Trigonal V6PN2 from first principles

This crystal was derived from V6PN2 (P312; itself made from V2N by substitution) by rearranging the N and P atoms into a pattern of space group P-31m.

How was it computed?
We optimised the atoms and lattice with plane-wave LDA in Quantum ESPRESSO, keeping the symmetry. We then ran MS2 (VASP) on the result. For comparison we relaxed it with the machine-learned potential PET-OMat-S.

Computing times, on virtual CPUs of a shared server
Method | k-points | One run
LDA (Quantum ESPRESSO) | 8×8×4 | 3.8 min on 8 CPUs
MS2 (VASP) | 8×8×4 | not given
PET-OMat-S | n/a | under 1 s on 1 CPU
One run is the wall time to compute the 18-atom cell from scratch, at fixed geometry with those k-points, plus any analysis of its bands, orbitals and charges, which differs between methods.

The density of states is a broadened average over interpolated bands, and can be 20% or more from the value at the Fermi level itself. The formation energy's elemental references include orthorhombic P.

Where are the atoms?
The crystal is trigonal (P-31m). Its primitive cell in POSCAR format:
V6PN2
1.0
4.892 0 0
-2.446 4.2366 0
0 0 9.7263
N P V
4 2 12
Direct
0 0 0.0279
0 0 0.4721
0.6667 0.3333 0.25
0.3333 0.6667 0.25
0.6667 0.3333 0.75
0.3333 0.6667 0.75
0.6606 0 0.3653
0.6666 0 0.9179
0.6606 0.6606 0.1347
0.6666 0.6666 0.5821
0 0.3394 0.1347
0 0.3334 0.5821
0 0.6606 0.3653
0 0.6666 0.9179
0.3394 0.3394 0.3653
0.3334 0.3334 0.9179
0.3394 0 0.1347
0.3334 0 0.5821

What does the calculation predict?
Formation energy (eV/atom): LDA gives −0.906, PET-OMat-S gives −0.715
Volume per atom (Å³): LDA gives 11.20, PET-OMat-S gives 11.87
Density of states within 0.4 eV of E_F (states/eV per atom): LDA gives 0.78, MS2 gives 0.71

It has no band gap in LDA, and the states at the Fermi level are mainly V d.

What is known of its stability?
At 0 K, PET-OMat-S finds it unstable against strain.